Relaxed structures: Ba5Ca

Films of Ba5Ca were cut with (010) or (110) faces. Each has the bulk's composition, and bare surfaces. Indices refer to the conventional cell of the ordered crystal (Amm2). On the hexagonal axes of the simpler crystal in which Ca and Ba aren't told apart, (010) is of the type {11-20} and (110) is of the type {11-22}. The in-plane lattice was held at the bulk's, and all atoms relaxed.

Ba5Ca (Amm2), relaxed in r2SCAN:
{"group": "Amm2", "cell": {"a": 7.251, "b": 4.385, "c": 23.159}, "sites": [["Ba", "2a", 0, 0, 0.0015], ["Ba", "2a", 0, 0, 0.3402], ["Ba", "2a", 0, 0, 0.6725], ["Ba", "2b", 0.5, 0, 0.106], ["Ba", "2b", 0.5, 0, 0.7849], ["Ca", "2b", 0.5, 0, 0.4463]]}

Ba5Ca (Amm2), relaxed in PBEsol:
{"group": "Amm2", "cell": {"a": 6.94, "b": 4.256, "c": 22.082}, "sites": [["Ba", "2a", 0, 0, 0.0007], ["Ba", "2a", 0, 0, 0.3376], ["Ba", "2a", 0, 0, 0.6706], ["Ba", "2b", 0.5, 0, 0.1095], ["Ba", "2b", 0.5, 0, 0.7854], ["Ca", "2b", 0.5, 0, 0.4477]]}

The (010) surface of Ba5Ca (Amm2), 8.5 Å film, relaxed in r2SCAN:
24
Lattice="23.151 0 0 0 7.251 0 0 0 19.3842" pbc="T T F"
Ba 4.28 0 6.055
Ba 19.915 0 6.057
Ba 8.455 3.625 6.067
Ba 15.9 3.625 6.07
Ba 12.137 0 6.176
Ca 0.625 3.625 6.648
Ba 8.209 0 8.548
Ba 16.015 0 8.562
Ba 4.405 3.625 8.632
Ca 12.192 3.625 8.575
Ba 19.962 3.625 8.641
Ba 0.537 0 8.725
Ba 12.112 0 10.659
Ba 8.387 3.625 10.743
Ba 4.439 0 10.822
Ba 19.785 0 10.836
Ca 0.616 3.625 10.809
Ba 15.981 3.625 10.752
Ca 12.2 3.625 12.736
Ba 0.562 0 13.208
Ba 8.339 0 13.327
Ba 15.855 0 13.329
Ba 4.324 3.625 13.314
Ba 20.03 3.625 13.317

The (010) surface of Ba5Ca (Amm2), 8.5 Å film, relaxed in PBEsol:
24
Lattice="22.0816 0 0 0 6.9405 0 0 0 19.3842" pbc="T T F"
Ba 4.055 0 6.148
Ba 19.026 0 6.147
Ba 8.029 3.47 6.156
Ba 15.205 3.47 6.157
Ba 11.568 0 6.264
Ca 0.595 3.47 6.676
Ba 7.822 0 8.584
Ba 15.27 0 8.594
Ca 11.636 3.47 8.625
Ba 4.217 3.47 8.668
Ba 19.037 3.47 8.675
Ba 0.506 0 8.756
Ba 11.547 0 10.628
Ba 7.996 3.47 10.709
Ba 15.257 3.47 10.716
Ba 4.229 0 10.79
Ba 18.862 0 10.801
Ca 0.596 3.47 10.759
Ca 11.635 3.47 12.708
Ba 0.528 0 13.12
Ba 7.986 0 13.238
Ba 15.096 0 13.236
Ba 4.164 3.47 13.227
Ba 19.07 3.47 13.228

The (110) surface of Ba5Ca (Amm2), 9.1 Å film, relaxed in r2SCAN:
30
Lattice="23.151 0 0 0 8.4759 0 0 0 20.2561" pbc="T T F"
Ba 5.644 1.296 5.993
Ba 3.568 5.553 6.174
Ba 21.412 5.573 6.192
Ba 10.684 1.268 6.282
Ba 18.893 1.336 6.91
Ba 8.277 5.542 6.893
Ba 0.856 1.327 7.143
Ca 12.931 5.671 7.384
Ba 17.304 5.596 8.573
Ba 14.484 1.343 8.656
Ca 0.943 5.523 9.161
Ba 7.815 1.277 9.374
Ba 4.34 3.476 10.128
Ba 11.131 3.476 10.128
Ba 20.799 3.476 10.128
Ba 4.238 7.714 10.128
Ca 11.172 7.714 10.128
Ba 20.851 7.714 10.128
Ba 7.815 5.674 10.882
Ca 0.943 1.428 11.095
Ba 14.484 5.608 11.601
Ba 17.304 1.355 11.683
Ca 12.931 1.28 12.872
Ba 0.856 5.624 13.113
Ba 18.893 5.615 13.346
Ba 8.277 1.409 13.363
Ba 10.684 5.683 13.974
Ba 3.568 1.398 14.082
Ba 21.412 1.378 14.064
Ba 5.644 5.655 14.263

The (110) surface of Ba5Ca (Amm2), 9.1 Å film, relaxed in PBEsol:
30
Lattice="22.0816 0 0 0 8.1414 0 0 0 20.2561" pbc="T T F"
Ba 5.335 1.253 6.214
Ba 3.345 5.339 6.269
Ba 20.39 5.361 6.331
Ba 10.188 1.243 6.404
Ba 18 1.292 7.005
Ba 7.867 5.327 6.993
Ba 0.788 1.281 7.212
Ca 12.395 5.42 7.412
Ba 16.522 5.378 8.623
Ba 13.861 1.286 8.676
Ca 0.9 5.322 9.225
Ba 7.494 1.242 9.449
Ba 4.152 3.338 10.128
Ba 10.664 3.338 10.128
Ba 19.823 3.338 10.128
Ba 4.084 7.409 10.128
Ca 10.706 7.409 10.128
Ba 19.857 7.409 10.128
Ba 7.494 5.434 10.807
Ca 0.9 1.355 11.031
Ba 16.522 1.299 11.633
Ba 13.861 5.39 11.58
Ca 12.395 1.257 12.844
Ba 0.788 5.396 13.044
Ba 7.867 1.35 13.263
Ba 18 5.385 13.251
Ba 20.39 1.316 13.925
Ba 10.188 5.433 13.853
Ba 3.345 1.338 13.987
Ba 5.335 5.423 14.042
